Crystal record: Ag3Cu3Sn2 (Pmm2)

The starting structure is that of Ag3Sn (Pmmn), with 1/2 of the Ag replaced by Cu in one ordered arrangement.

How was it computed?
VASP relaxed the cell in PBEsol, with PBE PAW potentials (Cu, Ag, Sn_d), a 500 eV cutoff, Gaussian smearing of 0.1 eV. A copy was also relaxed with the machine-learned potential PET-MAD-S 1.6.

Computing times, on virtual CPUs of a shared server
Method | k-points | One run
PBEsol (VASP) | 9×7×8 | 2.5 min on 4 CPUs
PET-MAD-S 1.6 | n/a | under 1 s on 1 CPU
One run is the wall time to compute the 8-atom cell from scratch, at fixed geometry with those k-points, plus any analysis of its bands, orbitals and charges, which differs between methods.

The density of states is a broadened average over interpolated bands, and can be 20% or more from the value at the Fermi level itself. The k-mesh alone can make changes of about 3% in the density of states, so its trend here is hardly resolved.

Where are the atoms?
data_Ag3Cu3Sn2
_symmetry_space_group_name_H-M 'Pmm2'
_symmetry_Int_Tables_number 25
_cell_length_a 4.49
_cell_length_b 5.801
_cell_length_c 4.957
_cell_angle_alpha 90
_cell_angle_beta 90
_cell_angle_gamma 90
loop_
_atom_site_label
_atom_site_fract_x
_atom_site_fract_y
_atom_site_fract_z
Cu1 0 0.5 0.3195
Cu2 0.5 0.2681 0.1658
Ag1 0.5 0 0.6873
Ag2 0 0.2589 0.849
Sn1 0 0 0.3237
Sn2 0.5 0.5 0.6399

What is known of its stability?
At 0 K, PET-MAD-S 1.6 finds no imaginary vibration in a supercell of 64 atoms. In PBEsol it is unstable against its elements.

What does the calculation predict?
Method | Formation energy (eV/atom) | Volume per atom (Å³) | Bulk modulus (GPa) | Density of states at E_F (states/eV per atom)
PBEsol | 0.023 | 16.14 | n/a | 0.26
PET-MAD-S 1.6 | 0.099 | 16.54 | 96 | n/a

It has no band gap in PBEsol.